Relaxed structures: CuAl7

One point defect at a time was put into CuAl7: Al vacancy (next to 11 Al and 1 Cu); Cu-on-Al antisite (next to 11 Al and 1 Cu); Cu-on-Al antisite (next to 12 Al). The perfect cell has 32 atoms. Its lattice was held, and the atoms relaxed.

A neutral Al vacancy (next to 11 Al and 1 Cu) in CuAl7 (Cmmm), 32-atom cell, relaxed in PBE (VASP):
{"group": "Imm2", "cell": {"a": 7.862, "b": 11.195, "c": 11.513}, "sites": [["Al", "2a", 0, 0, 0.243], ["Al", "2a", 0, 0, 0.7583], ["Al", "2a", 0, 0, 0.9976], ["Al", "2b", 0, 0.5, 0.0065], ["Al", "2b", 0, 0.5, 0.7614], ["Al", "4d", 0, 0.2481, 0.9966], ["Al", "4d", 0, 0.2494, 0.7564], ["Al", "4d", 0, 0.2506, 0.2378], ["Al", "8e", 0.2211, 0.3775, 0.374], ["Al", "8e", 0.2328, 0.1259, 0.3801], ["Al", "8e", 0.2343, 0.3756, 0.6197], ["Al", "8e", 0.2402, 0.1231, 0.6238], ["Cu", "2a", 0, 0, 0.5005], ["Cu", "2b", 0, 0.5, 0.5007], ["Cu", "4d", 0, 0.2467, 0.5088]]}

A neutral Cu-on-Al antisite (next to 11 Al and 1 Cu) in CuAl7 (Cmmm), 32-atom cell, relaxed in PBE (VASP):
{"group": "Imm2", "cell": {"a": 7.862, "b": 11.195, "c": 11.513}, "sites": [["Al", "2a", 0, 0, 0.2404], ["Al", "2a", 0, 0, 0.7569], ["Al", "2a", 0, 0, 0.9976], ["Al", "2b", 0, 0.5, 0.0037], ["Al", "2b", 0, 0.5, 0.7602], ["Al", "4d", 0, 0.2486, 0.9974], ["Al", "4d", 0, 0.2491, 0.2396], ["Al", "4d", 0, 0.2505, 0.7571], ["Al", "8e", 0.2275, 0.376, 0.375], ["Al", "8e", 0.2306, 0.1244, 0.3811], ["Al", "8e", 0.2318, 0.3758, 0.6188], ["Al", "8e", 0.2414, 0.1247, 0.6242], ["Cu", "2a", 0, 0, 0.5135], ["Cu", "2b", 0, 0.5, 0.2411], ["Cu", "2b", 0, 0.5, 0.4936], ["Cu", "4d", 0, 0.2477, 0.5041]]}

A neutral Cu-on-Al antisite (next to 12 Al) in CuAl7 (Cmmm), 32-atom cell, relaxed in PBE (VASP):
{"group": "Immm", "cell": {"a": 7.862, "b": 11.195, "c": 11.513}, "sites": [["Al", "2d", 0, 0.5, 0], ["Al", "4g", 0, 0.245, 0], ["Al", "4i", 0, 0, 0.2375], ["Al", "4j", 0, 0.5, 0.2435], ["Al", "8l", 0, 0.2514, 0.2433], ["Al", "16o", 0.2332, 0.1253, 0.3788], ["Al", "16o", 0.2378, 0.3761, 0.3798], ["Cu", "2a", 0, 0, 0], ["Cu", "2b", 0, 0.5, 0.5], ["Cu", "2c", 0, 0, 0.5], ["Cu", "4h", 0, 0.2529, 0.5]]}
